Relaxed structures: PtTe2

The amount of Ti in PtTe2 was varied, by putting it in place of one Pt atom in cells of 27, 18 and 12 atoms. In each cell the atoms and the lattice relaxed.

Ti substituting for Pt in PtTe2 (P-3m1), 11.1% Ti, relaxed in r2SCAN:
27
Lattice="0.0314 6.9366 5.8411 -6.001 3.4647 -5.8741 -5.9916 -3.4955 5.8411" pbc="T T T"
Te -9.952 1.19 -1.592
Te -6.009 8.02 -1.592
Te -8.007 4.62 -1.464
Te -6.038 1.127 -1.408
Te -3.997 4.661 -1.408
Te -1.901 1.095 -1.321
Pt -6.006 3.465 -0.066
Pt -8.056 -0.008 0.003
Pt -4.007 -0.005 -0.006
Pt -2.002 3.469 -0.006
Pt -4.024 6.976 0.003
Te -8.015 2.328 1.337
Te -6.027 5.773 1.337
Te -4.011 2.313 1.35
Te -6.016 1.16 4.451
Te -8.005 4.619 4.471
Te -4.015 4.626 4.451
Pt -3.999 0.007 5.798
Pt -2.008 3.456 5.798
Ti -11.64 6.718 5.807
Pt -6.007 3.465 5.864
Te -5.979 -1.226 7.203
Te -8.028 2.305 7.23
Te -3.992 2.302 7.214
Te -6.013 5.796 7.23
Te -1.93 5.787 7.203
Te -9.878 5.7 7.524

Ti substituting for Pt in PtTe2 (P-3m1), 11.1% Ti, relaxed in PBEsol (doubtful: it relaxed to a cell whose proportions differ from the given one's by over 8%):
27
Lattice="0.0536 6.9399 5.3112 -5.9883 3.4573 -5.3534 -5.9833 -3.5163 5.3112" pbc="T T T"
Te -9.948 1.197 -1.591
Te -6.013 8.012 -1.591
Te -6.036 1.119 -1.359
Te -7.979 4.604 -1.448
Te -3.99 4.664 -1.359
Te -1.817 1.046 -1.276
Pt -8.089 -0.022 0.002
Pt -3.985 -0.017 -0.004
Pt -5.994 3.458 -0.033
Pt -1.98 3.455 -0.004
Pt -4.028 7.012 0.002
Te -8.017 2.314 1.333
Te -3.979 2.295 1.34
Te -6.015 5.781 1.333
Te -6.009 1.14 3.928
Te -8.002 4.617 3.932
Te -3.994 4.63 3.928
Ti -11.517 6.647 5.234
Pt -3.993 0 5.264
Pt -6.001 3.462 5.304
Pt -1.999 3.453 5.264
Te -5.948 -1.315 6.616
Te -1.837 5.804 6.616
Te -8.01 2.293 6.665
Te -3.994 2.303 6.656
Te -5.994 5.786 6.665
Te -9.834 5.675 6.991

Ti substituting for Pt in PtTe2 (P-3m1), 16.7% Ti, spin-polarized, relaxed in r2SCAN:
{"group": "P-31m", "cell": {"a": 6.973, "c": 11.549}, "sites": [["Pt", "1b", 0, 0, 0.5], ["Pt", "2c", "1/3", "2/3", 0], ["Pt", "2d", "1/3", "2/3", 0.5], ["Te", "6k", 0, 0.3322, 0.6187], ["Te", "6k", 0, 0.3413, 0.1261], ["Ti", "1a", 0, 0, 0]]}

Ti substituting for Pt in PtTe2 (P-3m1), 16.7% Ti, spin-polarized, relaxed in PBEsol:
{"group": "P-31m", "cell": {"a": 6.949, "c": 10.716}, "sites": [["Pt", "1b", 0, 0, 0.5], ["Pt", "2c", "1/3", "2/3", 0], ["Pt", "2d", "1/3", "2/3", 0.5], ["Te", "6k", 0, 0.3317, 0.6267], ["Te", "6k", 0, 0.3369, 0.1343], ["Ti", "1a", 0, 0, 0]]}

Ti substituting for Pt in PtTe2 (P-3m1), 25% Ti, relaxed in r2SCAN:
12
Lattice="-1.9653 -3.4387 -6.3666 2.0056 3.4403 -6.3819 3.8879 -6.8312 0.0032" pbc="T T T"
Te 3.839 -2.22 -8.075
Te 2.006 -5.73 -7.755
Te 0.051 -2.292 -7.779
Te 2.033 1.113 -7.808
Pt 0.044 -6.918 -6.374
Pt 2.042 -3.438 -6.37
Ti 5.614 -3.256 -6.397
Pt 0.077 -0.02 -6.319
Te 0.003 -4.582 -5.039
Te 2.062 -1.169 -4.951
Te 2.02 -7.956 -4.777
Te 3.927 -4.618 -4.755

Ti substituting for Pt in PtTe2 (P-3m1), 25% Ti, relaxed in PBEsol (doubtful: it relaxed to a cell whose proportions differ from the given one's by over 8%):
12
Lattice="-2.0445 -3.4381 -5.6117 1.9558 3.4876 -5.6108 3.851 -6.8394 0.0678" pbc="T T T"
Te 3.722 -2.152 -7.222
Te -0.046 -2.311 -6.991
Te 1.98 1.191 -6.989
Te 1.936 -5.738 -6.919
Pt -0.044 -6.926 -5.571
Pt 1.972 -3.429 -5.571
Ti 5.509 -3.179 -5.588
Pt 0.032 -0.02 -5.552
Te -0.14 -4.54 -4.313
Te 1.999 -1.157 -4.167
Te 1.927 -7.984 -3.99
Te 3.877 -4.602 -3.991
